Relaxed structures: Nb2Mn3Pt

In Nb2Mn3Pt, every Pt atom was replaced by Rh, Pd or Au. Each began in the structure of Nb2Mn3Pt, and the atoms and the lattice relaxed within its symmetry.

Nb2Mn3Pt (P63/mmc), relaxed in PBEsol:
{"group": "P6_3/mmc", "cell": {"a": 4.774, "c": 8.198}, "sites": [["Mn", "6h", 0.1789, 0.3577, 0.75], ["Nb", "4f", "1/3", "2/3", 0.0719], ["Pt", "2a", 0, 0, 0]]}

Nb2Mn3Pt (P63/mmc), relaxed in HSE06:
{"group": "P6_3/mmc", "cell": {"a": 4.672, "c": 8.695}, "sites": [["Mn", "6h", 0.1732, 0.3464, 0.75], ["Nb", "4f", "1/3", "2/3", 0.0859], ["Pt", "2a", 0, 0, 0]]}

Nb2Mn3Pt (P63/mmc), relaxed in HISS (doubtful: it relaxed to a cell whose proportions differ from the given one's by over 8%):
{"group": "P6_3/mmc", "cell": {"a": 4.638, "c": 8.852}, "sites": [["Mn", "6h", 0.1712, 0.3424, 0.75], ["Nb", "4f", "1/3", "2/3", 0.0893], ["Pt", "2a", 0, 0, 0]]}

Nb2Mn3Rh (P63/mmc), relaxed in r2SCAN:
{"group": "P6_3/mmc", "cell": {"a": 4.746, "c": 8.301}, "sites": [["Mn", "6h", 0.1763, 0.3525, 0.75], ["Nb", "4f", "1/3", "2/3", 0.0736], ["Rh", "2a", 0, 0, 0]]}

Nb2Mn3Rh (P63/mmc), relaxed in PBEsol:
{"group": "P6_3/mmc", "cell": {"a": 4.743, "c": 8.172}, "sites": [["Mn", "6h", 0.177, 0.354, 0.75], ["Nb", "4f", "1/3", "2/3", 0.0712], ["Rh", "2a", 0, 0, 0]]}

Nb2Mn3Rh (P63/mmc), relaxed in HSE06:
{"group": "P6_3/mmc", "cell": {"a": 4.634, "c": 8.667}, "sites": [["Mn", "6h", 0.1725, 0.3449, 0.75], ["Nb", "4f", "1/3", "2/3", 0.0838], ["Rh", "2a", 0, 0, 0]]}

Nb2Mn3Rh (P63/mmc), relaxed in HISS (doubtful: it relaxed to a cell whose proportions differ from the given one's by over 8%):
{"group": "P6_3/mmc", "cell": {"a": 4.588, "c": 8.866}, "sites": [["Mn", "6h", 0.1713, 0.3426, 0.75], ["Nb", "4f", "1/3", "2/3", 0.0875], ["Rh", "2a", 0, 0, 0]]}

Nb2Mn3Pd (P63/mmc), relaxed in PBEsol:
{"group": "P6_3/mmc", "cell": {"a": 4.755, "c": 8.213}, "sites": [["Mn", "6h", 0.1779, 0.3558, 0.75], ["Nb", "4f", "1/3", "2/3", 0.0717], ["Pd", "2a", 0, 0, 0]]}

Nb2Mn3Pd (P63/mmc), relaxed in HSE06:
{"group": "P6_3/mmc", "cell": {"a": 4.66, "c": 8.698}, "sites": [["Mn", "6h", 0.1726, 0.3452, 0.75], ["Nb", "4f", "1/3", "2/3", 0.0853], ["Pd", "2a", 0, 0, 0]]}

Nb2Mn3Pd (P63/mmc), relaxed in HISS (doubtful: it relaxed to a cell whose proportions differ from the given one's by over 8%):
{"group": "P6_3/mmc", "cell": {"a": 4.629, "c": 8.884}, "sites": [["Mn", "6h", 0.1701, 0.3402, 0.75], ["Nb", "4f", "1/3", "2/3", 0.0899], ["Pd", "2a", 0, 0, 0]]}

Nb2Mn3Au (P63/mmc), relaxed in HSE06:
{"group": "P6_3/mmc", "cell": {"a": 4.728, "c": 8.669}, "sites": [["Au", "2a", 0, 0, 0], ["Mn", "6h", 0.1751, 0.3501, 0.75], ["Nb", "4f", "1/3", "2/3", 0.0847]]}

Nb2Mn3Au (P63/mmc), relaxed in HISS (doubtful: it relaxed to a cell whose proportions differ from the given one's by over 8%):
{"group": "P6_3/mmc", "cell": {"a": 4.693, "c": 8.879}, "sites": [["Au", "2a", 0, 0, 0], ["Mn", "6h", 0.1725, 0.345, 0.75], ["Nb", "4f", "1/3", "2/3", 0.0903]]}
